Relaxed structures: HfTeHI

In HfTeHI, a fraction x of the Te atoms was replaced by Se. Every composition used one cell of 12 atoms with 3 of these sites, and the atoms and the lattice relaxed.

HfTeHI (Cm), relaxed in HSE06+D3 (VASP):
{"group": "Cm", "cell": {"a": 6.432, "b": 3.714, "c": 7.804, "beta": 105.99}, "sites": [["H", "2a", 0.3363, 0, 0.0088], ["Hf", "2a", 0.4999, 0.5, 0.9997], ["I", "2a", 0.2581, 0.5, 0.2737], ["Te", "2a", 0.0822, 0.5, 0.7473]]}

HfTeHI (started in Cm), relaxed in rVV10 (our DFT code):
{"group": "R3m", "cell": {"a": 3.79, "c": 22.441}, "sites": [["H", "3a", 0, 0, 0.3363], ["Hf", "3a", 0, 0, 0.9996], ["I", "3a", 0, 0, 0.7604], ["Te", "3a", 0, 0, 0.5802]]}

HfTeHI (started in Cm), relaxed in r2SCAN+D3(BJ) (our DFT code):
{"group": "R3m", "cell": {"a": 3.743, "c": 22.401}, "sites": [["H", "3a", 0, 0, 0.6637], ["Hf", "3a", 0, 0, 0.0003], ["I", "3a", 0, 0, 0.2411], ["Te", "3a", 0, 0, 0.4184]]}

HfTeHI (Cm), relaxed in LDA (GPAW):
{"group": "Cm", "cell": {"a": 6.359, "b": 3.671, "c": 7.521, "beta": 106.36}, "sites": [["H", "2a", 0.3356, 0, 0.0068], ["Hf", "2a", 0.0004, 0, 0.0013], ["I", "2a", 0.2609, 0.5, 0.2827], ["Te", "2a", 0.0796, 0.5, 0.7387]]}

Hf3Te2SeH3I3 (Cm), relaxed in rVV10 (our DFT code):
{"group": "Cm", "cell": {"a": 6.516, "b": 11.284, "c": 7.71, "beta": 106.16}, "sites": [["H", "2a", 0.1651, 0.5, 0.9924], ["H", "4b", 0.1634, 0.1671, 0.9916], ["Hf", "2a", 0.0081, 0, 0.0054], ["Hf", "4b", 0.4986, 0.1635, 0.0054], ["I", "2a", 0.2403, 0, 0.7135], ["I", "4b", 0.2405, 0.3339, 0.7202], ["Se", "2a", 0.4103, 0, 0.2335], ["Te", "4b", 0.4209, 0.3332, 0.2662]]}

Hf3Te2SeH3I3 (Cm), relaxed in r2SCAN+D3(BJ) (our DFT code):
{"group": "Cm", "cell": {"a": 6.435, "b": 11.145, "c": 7.69, "beta": 106.01}, "sites": [["H", "2a", 0.3354, 0, 0.0078], ["H", "4b", 0.3364, 0.3331, 0.0084], ["Hf", "2a", 0.4917, 0.5, 0.9947], ["Hf", "4b", 0.0016, 0.3366, 0.9948], ["I", "2a", 0.2587, 0.5, 0.2822], ["I", "4b", 0.2579, 0.1662, 0.2753], ["Se", "2a", 0.0911, 0.5, 0.7708], ["Te", "4b", 0.0804, 0.1667, 0.738]]}

Hf3Te2SeH3I3 (Cm), relaxed in LDA (GPAW):
{"group": "Cm", "cell": {"a": 6.315, "b": 10.937, "c": 7.445, "beta": 106.27}, "sites": [["H", "2a", 0.333, 0, 0.006], ["H", "4b", 0.3368, 0.3322, 0.0067], ["Hf", "2a", 0.4933, 0.5, 0.9968], ["Hf", "4b", 0.0018, 0.3361, 0.9969], ["I", "2a", 0.2605, 0.5, 0.2873], ["I", "4b", 0.2602, 0.1662, 0.2815], ["Se", "2a", 0.0888, 0.5, 0.7645], ["Te", "4b", 0.0782, 0.1667, 0.7318]]}

Hf3TeSe2H3I3 (Cm), relaxed in rVV10 (our DFT code):
{"group": "Cm", "cell": {"a": 6.466, "b": 11.199, "c": 7.589, "beta": 106.27}, "sites": [["H", "2a", 0.0043, 0, 0.0079], ["H", "4b", 0.0015, 0.3342, 0.007], ["Hf", "2a", 0.1696, 0.5, 0.9903], ["Hf", "4b", 0.1604, 0.1697, 0.9902], ["I", "2a", 0.4273, 0, 0.2806], ["I", "4b", 0.4267, 0.3325, 0.2866], ["Se", "4b", 0.2538, 0.3333, 0.7582], ["Te", "2a", 0.2434, 0, 0.7256]]}

Hf3TeSe2H3I3 (Cm), relaxed in r2SCAN+D3(BJ) (our DFT code):
{"group": "Cm", "cell": {"a": 6.386, "b": 11.059, "c": 7.567, "beta": 106.12}, "sites": [["H", "2a", 0.3294, 0, 0.9922], ["H", "4b", 0.3316, 0.334, 0.9929], ["Hf", "2a", 0.1636, 0.5, 0.0095], ["Hf", "4b", 0.1729, 0.1697, 0.0096], ["I", "2a", 0.4079, 0.5, 0.724], ["I", "4b", 0.4078, 0.1674, 0.7178], ["Se", "4b", 0.0782, 0.3334, 0.2374], ["Te", "2a", 0.0887, 0, 0.2703]]}

HfSeHI (Cm), relaxed in HSE06+D3 (VASP):
{"group": "Cm", "cell": {"a": 6.294, "b": 3.634, "c": 7.42, "beta": 106.46}, "sites": [["H", "2a", 0.3357, 0, 0.007], ["Hf", "2a", 0.4955, 0.5, 0.9864], ["I", "2a", 0.2607, 0.5, 0.2816], ["Se", "2a", 0.0846, 0.5, 0.7545]]}

HfSeHI (started in Cm), relaxed in rVV10 (our DFT code):
{"group": "R3m", "cell": {"a": 3.706, "c": 21.287}, "sites": [["H", "3a", 0, 0, 0.3354], ["Hf", "3a", 0, 0, 0.9953], ["I", "3a", 0, 0, 0.7632], ["Se", "3a", 0, 0, 0.5826]]}

HfSeHI (started in Cm), relaxed in r2SCAN+D3(BJ) (our DFT code):
{"group": "R3m", "cell": {"a": 3.658, "c": 21.219}, "sites": [["H", "3a", 0, 0, 0.3355], ["Hf", "3a", 0, 0, 0.9953], ["I", "3a", 0, 0, 0.7618], ["Se", "3a", 0, 0, 0.5839]]}

HfSeHI (Cm), relaxed in LDA (GPAW):
{"group": "Cm", "cell": {"a": 6.23, "b": 3.597, "c": 7.145, "beta": 106.89}, "sites": [["H", "2a", 0.3352, 0, 0.0057], ["Hf", "2a", 0.4959, 0.5, 0.9877], ["I", "2a", 0.2637, 0.5, 0.2912], ["Se", "2a", 0.0817, 0.5, 0.7449]]}
